Relaxed structures: Ni4GeSi

Superlattices of Ni4GeSi and Pd4GeSi were built with (001) interfaces. Each has n planes of Ni and then n of Pd, and n was varied. Each stands free: its atoms and lattice relaxed, so the two kinds of layer share one in-plane lattice. The two pure crystals are given unstrained, in the same structure.

Ni2Pd2GeSi (P4mm), 1 + 1 superlattice, relaxed in r2SCAN (VASP):
{"group": "P4mm", "cell": {"a": 3.975, "c": 5.423}, "sites": [["Ge", "1a", 0, 0, 0.9701], ["Ni", "2c", 0, 0.5, 0.7439], ["Pd", "2c", 0, 0.5, 0.2574], ["Si", "1b", 0.5, 0.5, 0.5274]]}

Ni2Pd2GeSi (P4mm), 1 + 1 superlattice, relaxed in PBEsol (VASP):
{"group": "P4mm", "cell": {"a": 3.959, "c": 5.394}, "sites": [["Ge", "1a", 0, 0, 0.9714], ["Ni", "2c", 0, 0.5, 0.7441], ["Pd", "2c", 0, 0.5, 0.2571], ["Si", "1b", 0.5, 0.5, 0.5262]]}

Ni2Pd2GeSi (P4/mmm), 2 + 2 superlattice, relaxed in PBEsol (VASP):
{"group": "P4/mmm", "cell": {"a": 3.961, "c": 10.785}, "sites": [["Ge", "2g", 0, 0, 0.2754], ["Ni", "4i", 0, 0.5, 0.3869], ["Pd", "4i", 0, 0.5, 0.1303], ["Si", "1c", 0.5, 0.5, 0], ["Si", "1d", 0.5, 0.5, 0.5]]}

Pd4GeSi (P4/mmm), relaxed in r2SCAN (VASP):
{"group": "P4/mmm", "cell": {"a": 3.973, "c": 6.055}, "sites": [["Ge", "1a", 0, 0, 0], ["Pd", "4i", 0, 0.5, 0.26], ["Si", "1d", 0.5, 0.5, 0.5]]}
